BiMn7O12 (Cm)

The starting structure is Materials Project mp-1188529.

VASP relaxed the atoms and the lattice in PBE+U, with PBE PAW potentials (O, Mn_pv, Bi), a 520 eV cutoff, Gaussian smearing of 0.05 eV, U = 3.9 eV on Mn d and 4×4×4 k-points along the computed cell's own vectors. r2SCAN was run once at that geometry, with no U, from the same starting spins. The spins are collinear and spin–orbit coupling is left out, so no moment has an orbital part. An atom's moment is the part within a sphere round it, so the atoms' moments needn't add up to the cell's. In a test, such moments on V to Ni lay typically 0.2 to 0.4 μB from measured ordered moments. In a test, a search of spin orders like the one below ended with antiparallel spins for three in four known antiferromagnets, and with parallel ones for seven in eight ferromagnets.

Computing times, on virtual CPUs of a shared Intel Xeon server
Method | k-points | Work | Runs | Total CPU time
PBE+U (VASP) | 4×4×4 | 1 cell of 20 atoms, relaxed | 8 | 3.8 h
r2SCAN (VASP) | 4×4×4 | 1 cell of 20 atoms, fixed geometry | 1 | 56 min
A total includes any relaxation, mostly from another method's geometry, and further runs for band edges, spin states, other properties or references, whose cells and meshes can differ.

In a metal, r2SCAN tends to overstate moments. The PBE+U formation energy is against the pure elements, each relaxed by the same method but with no U on Mn. It includes the fitted corrections of Wang et al. (2021) that the Materials Project uses: −0.687 eV for each O and −1.668 eV for each Mn. In a test on known compounds, such values lay typically 0.05 eV per atom from measured enthalpies, and over 0.18 in one case of ten. It doesn't show whether the crystal is stable against other compounds.

The crystal is monoclinic, Cm (No. 8), with a = 10.721 Å, b = 7.533 Å, c = 7.612 Å, β = 134.6°. These and the sites are of the conventional cell, and the computed one has 20 atoms.

Element | Site | Position | Spin moment in PBE+U (μB) | Spin moment in r2SCAN (μB)
O | 2a | 0.1666, 0, 0.8497 | −0.08 | 0.00
O | 2a | 0.8106, 0, 0.4870 | −0.07 | 0.01
O | 2a | 0.8248, 0, 0.1228 | −0.07 | −0.01
O | 2a | 0.1714, 0, 0.4765 | −0.08 | −0.01
O | 4b | 0.0085, 0.3111, 0.8351 | −0.06 | 0.01
O | 4b | 0.1967, 0.3271, 0.6879 | −0.07 | −0.01
O | 4b | 0.4851, 0.1922, 0.1607 | −0.06 | 0.00
O | 4b | 0.3204, 0.1798, 0.3283 | −0.07 | 0.01
Mn | 2a | 0.9943, 0, 0.4896 | 4.04 | 3.93
Mn | 2a | 0.4996, 0, 0.0019 | 4.01 | 3.89
Mn | 2a | 0.5036, 0, 0.5065 | 4.02 | 3.89
Mn | 4b | 0.2435, 0.2416, 0.9986 | 3.94 | 3.77
Mn | 4b | 0.2513, 0.2497, 0.4977 | 3.98 | 3.83
Bi | 2a | 0.9697, 0, 0.9944 | 0.06 | 0.05

Property | Method and value
Net spin moment of the 20-atom cell | PBE+U gives 28.00 μB, r2SCAN gives 27.99 μB
Formation energy | PBE+U gives −1.941 eV/atom
Volume | PBE+U gives 10.95 Å³ per atom

In PBE+U the state given has parallel spins, and no gap or one of under 0.1 eV. Its spins started with sizes of 5 μB on Mn. The crystal was first relaxed from a start with parallel spins, and two other patterns of signs were then tried at that geometry. The first state is the one given. The nearest other had antiparallel spins that don't cancel, with a net moment of 4.00 μB for this cell, and lay 66 meV per atom of Mn above it. An order that wasn't tried may lie lower. The relaxation kept the symmetry of the atoms and their starting spins. Any distortions of under 0.02 Å were then averaged out.

The measured magnetic order is antiferromagnetic at 2 K (Gauzzi et al., 2011).